Relaxed structures: HfZr

The crystal structure of HfZr was changed from P-6m2 to CuPt type or CsCl type. The composition was held, and the atoms and the lattice relaxed within each structure's symmetry.

HfZr (P-6m2), relaxed in PBEsol (VASP):
{"group": "P-6m2", "cell": {"a": 3.172, "c": 5.054}, "sites": [["Hf", "1d", "1/3", "2/3", 0.5], ["Zr", "1a", 0, 0, 0]]}

HfZr (R-3m), relaxed in PBEsol (VASP):
{"group": "R-3m", "cell": {"a": 3.136, "c": 15.377}, "sites": [["Hf", "3a", 0, 0, 0], ["Zr", "3b", 0, 0, 0.5]]}

HfZr (R-3m), relaxed in LDA (GPAW):
{"group": "R-3m", "cell": {"a": 3.101, "c": 15.203}, "sites": [["Hf", "3a", 0, 0, 0], ["Zr", "3b", 0, 0, 0.5]]}

HfZr (R-3m), relaxed in r2SCAN (GPAW):
{"group": "R-3m", "cell": {"a": 3.187, "c": 15.619}, "sites": [["Hf", "3a", 0, 0, 0], ["Zr", "3b", 0, 0, 0.5]]}

HfZr (Pm-3m), unstable to distortion according to a learned potential, relaxed in PBEsol (VASP):
{"group": "Pm-3m", "cell": {"a": 3.503}, "sites": [["Hf", "1a", 0, 0, 0], ["Zr", "1b", 0.5, 0.5, 0.5]]}

HfZr (Pm-3m), unstable to distortion according to a learned potential, relaxed in LDA (GPAW):
{"group": "Pm-3m", "cell": {"a": 3.462}, "sites": [["Hf", "1a", 0, 0, 0], ["Zr", "1b", 0.5, 0.5, 0.5]]}

HfZr (Pm-3m), unstable to distortion according to a learned potential, relaxed in PBE (SIESTA):
{"group": "Pm-3m", "cell": {"a": 3.566}, "sites": [["Hf", "1a", 0, 0, 0], ["Zr", "1b", 0.5, 0.5, 0.5]]}
